Relaxed structures: Ca6Zn5Ga

In Ca6Zn5Ga, one Zn atom in 15 (site 2 of 3) was replaced by Mg, Al or Cd. All runs used one cell of 36 atoms, in which the atoms and the lattice relaxed.

Ca6Zn5Ga (C2/m), relaxed in r2SCAN:
{"group": "C2/m", "cell": {"a": 5.129, "b": 15.4, "c": 7.394, "beta": 90.04}, "sites": [["Ca", "4i", 0, 0, 0.7499], ["Ca", "8j", 0, 0.3337, 0.25], ["Ga", "2d", 0, 0.5, 0.5], ["Zn", "2b", 0, 0.5, 0], ["Zn", "4g", 0, 0.167, 0], ["Zn", "4h", 0, 0.1654, 0.5]]}

Ca6Zn5Ga (C2/m), relaxed in PBEsol:
{"group": "C2/m", "cell": {"a": 5.066, "b": 15.211, "c": 7.326, "beta": 90.02}, "sites": [["Ca", "4i", 0, 0, 0.7505], ["Ca", "8j", 0, 0.3335, 0.2499], ["Ga", "2d", 0, 0.5, 0.5], ["Zn", "2b", 0, 0.5, 0], ["Zn", "4g", 0, 0.1671, 0], ["Zn", "4h", 0, 0.1647, 0.5]]}

Ca6Zn5Ga (C2/m), relaxed in HSE06:
{"group": "C2/m", "cell": {"a": 5.181, "b": 15.572, "c": 7.556, "beta": 90.06}, "sites": [["Ca", "4i", 0.0001, 0, 0.2507], ["Ca", "8j", 0, 0.3343, 0.2502], ["Ga", "2d", 0, 0.5, 0.5], ["Zn", "2b", 0, 0.5, 0], ["Zn", "4g", 0, 0.167, 0], ["Zn", "4h", 0, 0.1654, 0.5]]}

Mg substituting for Zn (site 2 of 3) in Ca6Zn5Ga (C2/m), 1 in 15, relaxed in r2SCAN:
36
Lattice="-5.149 0 7.4294 7.7277 -7.7337 0.0029 7.7277 7.7337 0.0029" pbc="T T T"
Zn 7.766 -5.151 0.015
Zn 10.304 -2.609 0.004
Zn 2.576 0.026 0.001
Zn 7.816 0.078 0.014
Mg 10.304 2.581 0.004
Zn 7.81 5.078 0.008
Ca 7.721 -2.567 1.847
Ca -0.008 -0.005 1.843
Ca 5.159 5.168 1.845
Ca 5.241 -5.162 1.889
Ca 2.58 -2.493 1.925
Ca 10.31 -0.083 1.927
Ca 5.158 -0.002 1.852
Ca 2.584 2.572 1.867
Ca 7.634 2.573 1.928
Zn 10.342 2.561 3.606
Ga 5.173 -7.708 3.708
Zn 5.174 -2.592 3.705
Zn 0.001 -2.531 3.716
Ga 2.558 0.026 3.726
Ga 7.729 -0.028 3.719
Zn 0.001 2.559 3.716
Zn 2.557 5.141 3.729
Zn 5.116 2.561 3.831
Ca 5.148 -0.083 5.51
Ca 2.49 2.572 5.545
Ca 7.824 2.573 5.509
Ca 5.151 5.24 5.51
Ca 5.146 -5.162 5.567
Ca 2.572 -2.566 5.59
Ca 7.737 -2.567 5.59
Ca 0.011 -0.005 5.588
Ca 10.3 -0.002 5.586
Zn -0.079 -2.655 7.426
Zn 7.643 0.078 7.423
Zn -0.036 2.583 7.419

Mg substituting for Zn (site 2 of 3) in Ca6Zn5Ga (C2/m), 1 in 15, relaxed in PBEsol:
36
Lattice="-5.0884 0 7.3598 7.6341 -7.6404 0.0011 7.6341 7.6404 0.0011" pbc="T T T"
Zn 7.667 -5.087 0.01
Zn 10.179 -2.577 0.001
Zn 2.545 0.022 0
Zn 7.705 0.065 0.012
Mg 10.179 2.549 0.001
Zn 7.703 5.028 0.006
Ca 7.627 -2.54 1.827
Ca -0.007 -0.003 1.821
Ca 5.094 -0.002 1.831
Ca 2.551 2.545 1.847
Ca 5.095 5.102 1.827
Ca 5.175 -5.095 1.867
Ca 2.548 -2.468 1.903
Ca 10.185 -0.082 1.899
Ca 7.544 2.546 1.907
Zn 10.219 2.518 3.579
Ga 5.109 -7.612 3.67
Zn 5.109 -2.552 3.667
Zn 10.16 -2.552 3.696
Zn 0.001 -2.489 3.68
Ga 2.526 0.028 3.691
Ga 7.635 -0.026 3.681
Zn 0.001 2.516 3.68
Zn 5.051 2.518 3.783
Ca 5.084 -5.096 5.514
Ca 2.54 -2.538 5.534
Ca 7.642 -2.54 5.536
Ca 5.085 -0.082 5.463
Ca 0.008 -0.003 5.54
Ca 10.175 -0.002 5.532
Ca 2.46 2.545 5.494
Ca 7.725 2.546 5.456
Ca 5.087 5.172 5.459
Zn -0.067 -2.612 7.356
Zn 7.564 0.065 7.351
Zn -0.032 2.553 7.352

Mg substituting for Zn (site 2 of 3) in Ca6Zn5Ga (C2/m), 1 in 15, relaxed in HSE06:
36
Lattice="-5.2005 0 7.5818 7.8058 -7.8168 0.0036 7.8058 7.8168 0.0036" pbc="T T T"
Zn 7.837 -5.207 0.013
Zn 10.408 -2.632 0.005
Zn 2.602 0.019 0.001
Zn 7.876 0.063 0.013
Mg 10.408 2.617 0.005
Zn 7.876 5.145 0.008
Ca 5.279 -5.227 1.928
Ca 7.8 -2.586 1.888
Ca -0.007 -0.004 1.888
Ca 5.209 -0.002 1.898
Ca 2.608 2.59 1.904
Ca 5.21 5.232 1.887
Ca 2.606 -2.522 1.958
Ca 10.413 -0.067 1.962
Ca 7.727 2.59 1.962
Zn 10.443 2.59 3.703
Ga 5.223 -7.796 3.787
Zn 0.002 -2.563 3.792
Zn 5.225 -2.615 3.787
Zn 10.39 -2.615 3.804
Ga 2.586 0.021 3.8
Ga 7.807 -0.028 3.796
Zn 0.002 2.586 3.792
Zn 5.172 2.59 3.888
Ca 5.202 -0.067 5.629
Ca 7.887 2.59 5.63
Ca 5.203 5.295 5.629
Ca 5.201 -5.227 5.684
Ca 2.599 -2.585 5.701
Ca 7.815 -2.586 5.704
Ca 0.01 -0.004 5.697
Ca 10.406 -0.002 5.693
Ca 2.53 2.589 5.66
Zn -0.067 -2.671 7.58
Zn 7.739 0.063 7.578
Zn -0.028 2.61 7.575

Al substituting for Zn (site 2 of 3) in Ca6Zn5Ga (C2/m), 1 in 15, relaxed in r2SCAN:
36
Lattice="-5.1291 0 7.3981 7.699 -7.7088 0.0037 7.699 7.7088 0.0037" pbc="T T T"
Zn 7.718 -5.133 0.03
Zn 5.066 -2.635 0.002
Zn 10.265 -2.598 0.005
Zn 2.566 0.01 0.001
Zn 7.76 0.065 0.003
Zn 12.771 0.065 0.007
Al 10.265 2.577 0.005
Zn 7.765 5.074 0.004
Ca 7.694 -2.558 1.846
Ca -0.003 -0.004 1.845
Ca 5.138 -0.002 1.846
Ca 5.139 5.147 1.843
Ca 5.161 -5.143 1.868
Ca 2.568 -2.54 1.877
Ca 10.267 -0.028 1.877
Ca 2.571 2.562 1.853
Ca 7.668 2.567 1.876
Zn 5.139 -2.553 3.708
Zn 10.263 -2.553 3.7
Zn 0.002 -2.542 3.7
Ga -2.561 0 3.7
Ga 2.565 0 3.701
Ga 7.701 -0.002 3.704
Zn 0.002 2.55 3.7
Zn 5.13 2.548 3.743
Zn 10.271 2.548 3.665
Ca 5.135 -0.028 5.531
Ca 2.541 2.566 5.537
Ca 7.733 2.567 5.532
Ca 5.135 5.169 5.528
Ca 5.131 -5.147 5.551
Ca 2.564 -2.562 5.562
Ca 7.707 -2.558 5.562
Ca 0.007 -0.004 5.556
Ca 10.264 -0.002 5.562
Zn -0.016 2.576 7.374

Al substituting for Zn (site 2 of 3) in Ca6Zn5Ga (C2/m), 1 in 15, relaxed in PBEsol:
36
Lattice="-5.0675 0 7.3294 7.6048 -7.6174 0.0025 7.6048 7.6174 0.0025" pbc="T T T"
Zn 7.624 -5.072 0.025
Zn 10.14 -2.567 0.003
Zn 2.535 0.009 0.001
Zn 7.665 0.065 0.003
Zn 12.614 0.065 0.004
Al 10.14 2.546 0.003
Zn 7.672 5.014 0.004
Ca 5.099 -5.079 1.848
Ca 7.599 -2.53 1.826
Ca -0.004 -0.005 1.821
Ca 5.075 -0.002 1.824
Ca 2.539 2.536 1.835
Ca 5.076 5.083 1.823
Ca 2.536 -2.513 1.859
Ca 10.142 -0.029 1.854
Ca 7.574 2.54 1.858
Zn 10.148 2.506 3.626
Zn 0.001 -2.498 3.666
Zn 5.076 -2.513 3.672
Zn 10.136 -2.513 3.664
Ga -2.529 0.002 3.665
Ga 2.531 0.002 3.666
Ga 7.606 -0.004 3.668
Zn 0.001 2.506 3.666
Zn 5.064 2.506 3.71
Ca 5.068 -5.082 5.498
Ca 2.531 -2.534 5.51
Ca 7.613 -2.53 5.51
Ca 0.007 -0.005 5.51
Ca 5.071 -0.029 5.482
Ca 10.137 -0.002 5.512
Ca 2.508 2.539 5.485
Ca 7.638 2.54 5.478
Ca 5.071 5.104 5.474
Zn -0.064 -2.604 7.33
Zn -0.017 2.546 7.309

Al substituting for Zn (site 2 of 3) in Ca6Zn5Ga (C2/m), 1 in 15, relaxed in HSE06:
36
Lattice="-5.1791 0 7.5479 7.7734 -7.7892 0.0034 7.7734 7.7892 0.0034" pbc="T T T"
Zn 7.789 -5.183 0.025
Zn 5.12 -2.663 0.004
Zn 10.364 -2.621 0.004
Zn 2.591 0.007 0.001
Zn 12.898 0.058 0.009
Al 10.364 2.609 0.004
Ca 5.196 -5.206 1.902
Ca 2.592 -2.572 1.905
Ca 7.77 -2.577 1.887
Ca -0.002 -0.003 1.888
Ca 5.185 -0.003 1.887
Ca 10.365 -0.012 1.911
Ca 2.593 2.58 1.889
Ca 7.76 2.585 1.904
Ca 5.187 5.21 1.883
Zn 0.002 -2.573 3.775
Zn 5.185 -2.57 3.784
Zn 10.365 -2.57 3.773
Ga 2.593 -0.006 3.773
Ga 7.775 0.003 3.778
Zn 0.002 2.573 3.775
Zn 5.187 2.574 3.79
Zn 10.363 2.574 3.767
Ga 5.184 7.784 3.781
Ca 5.185 -0.012 5.646
Ca 5.185 5.217 5.649
Ca 5.183 -5.209 5.665
Ca 2.589 -2.579 5.671
Ca 7.78 -2.577 5.67
Ca 0.005 -0.003 5.662
Ca 10.365 -0.003 5.67
Ca 2.581 2.583 5.651
Ca 7.79 2.585 5.653
Zn 2.652 0.058 7.548
Zn -0.012 2.606 7.528
Zn 2.656 5.126 7.549

Cd substituting for Zn (site 2 of 3) in Ca6Zn5Ga (C2/m), 1 in 15, relaxed in r2SCAN:
36
Lattice="-5.1397 0 7.4158 7.7134 -7.7181 0.0027 7.7134 7.7181 0.0027" pbc="T T T"
Zn 7.728 -5.14 0.008
Zn 10.285 -2.587 0.004
Zn 2.571 0.009 0.001
Zn 7.745 0.027 0.008
Cd 10.285 2.574 0.004
Zn 7.74 5.117 0.006
Ca -0.002 0 1.85
Ca 5.188 -5.151 1.872
Ca 7.712 -2.566 1.852
Ca 2.573 -2.527 1.887
Ca 5.144 -0.001 1.853
Ca 10.287 -0.043 1.892
Ca 2.572 2.567 1.856
Ca 7.669 2.567 1.892
Ca 5.144 5.154 1.852
Ga 5.151 -7.704 3.707
Zn 5.152 -2.573 3.703
Zn 10.277 -2.573 3.72
Zn 0.001 -2.541 3.709
Ga 2.564 0.014 3.713
Ga 7.715 -0.014 3.711
Zn 0.001 2.556 3.709
Zn 5.12 2.556 3.745
Zn 10.309 2.556 3.678
Ca 5.142 -0.043 5.531
Ca 2.528 2.567 5.548
Ca 7.761 2.567 5.531
Ca 5.143 5.191 5.533
Ca 5.144 -5.151 5.564
Ca 2.572 -2.565 5.569
Ca 7.718 -2.566 5.571
Ca 0.005 0 5.568
Ca 10.285 -0.001 5.569
Zn -0.024 -2.601 7.414
Zn 7.684 0.027 7.415
Zn -0.012 2.578 7.413

Cd substituting for Zn (site 2 of 3) in Ca6Zn5Ga (C2/m), 1 in 15, relaxed in PBEsol:
36
Lattice="-5.0786 0 7.3481 7.6192 -7.625 0.0008 7.6192 7.625 0.0008" pbc="T T T"
Zn 7.634 -5.077 0.005
Zn 10.159 -2.558 0.001
Zn 2.54 0.009 0
Zn 7.648 0.025 0.006
Cd 10.159 2.543 0.001
Zn 7.644 5.056 0.004
Ca 7.617 -2.539 1.832
Ca -0.003 0.001 1.827
Ca 5.081 -0.001 1.832
Ca 2.54 2.54 1.838
Ca 5.081 5.088 1.833
Ca 5.123 -5.085 1.852
Ca 2.542 -2.5 1.868
Ca 10.162 -0.042 1.867
Ca 7.576 2.54 1.872
Zn 10.183 2.513 3.642
Ga 5.088 -7.61 3.671
Zn 0 -2.498 3.674
Zn 5.089 -2.531 3.667
Zn 10.15 -2.531 3.683
Ga 2.532 0.015 3.678
Ga 7.62 -0.014 3.675
Zn 0 2.513 3.674
Zn 5.056 2.513 3.708
Ca 5.08 -5.085 5.511
Ca 2.539 -2.537 5.516
Ca 7.622 -2.539 5.519
Ca 0.004 0.001 5.521
Ca 5.077 -0.042 5.484
Ca 10.158 -0.001 5.519
Ca 2.497 2.54 5.498
Ca 7.663 2.54 5.478
Ca 5.078 5.125 5.482
Zn -0.025 -2.569 7.346
Zn 7.591 0.025 7.344
Zn -0.014 2.548 7.344

Cd substituting for Zn (site 2 of 3) in Ca6Zn5Ga (C2/m), 1 in 15, relaxed in HSE06:
36
Lattice="-5.1915 0 7.5706 7.7924 -7.8034 0.0036 7.7924 7.8034 0.0036" pbc="T T T"
Zn 7.807 -5.196 0.007
Zn 10.39 -2.616 0.005
Zn 2.597 0.008 0.001
Zn 7.822 0.024 0.009
Cd 10.39 2.606 0.005
Zn 7.818 5.174 0.007
Ca 5.236 -5.218 1.912
Ca 2.6 -2.55 1.925
Ca 7.791 -2.585 1.892
Ca -0.002 0 1.893
Ca 5.197 -0.002 1.898
Ca 10.392 -0.036 1.934
Ca 2.598 2.586 1.896
Ca 7.754 2.585 1.931
Ca 5.196 5.22 1.893
Ga 5.204 -7.792 3.787
Zn 0.002 -2.57 3.787
Zn 5.206 -2.597 3.783
Zn 10.382 -2.597 3.797
Ga 2.592 0.012 3.789
Ga 7.794 -0.015 3.79
Zn 0.002 2.583 3.787
Zn 5.176 2.584 3.818
Zn 10.412 2.584 3.762
Ca 5.196 -0.036 5.647
Ca 7.834 2.585 5.649
Ca 5.198 -5.217 5.68
Ca 2.599 -2.583 5.683
Ca 7.797 -2.585 5.688
Ca 0.006 0 5.68
Ca 10.392 -0.002 5.682
Ca 2.56 2.585 5.665
Ca 5.196 5.253 5.652
Zn -0.022 -2.629 7.569
Zn 7.766 0.024 7.572
Zn -0.011 2.607 7.569
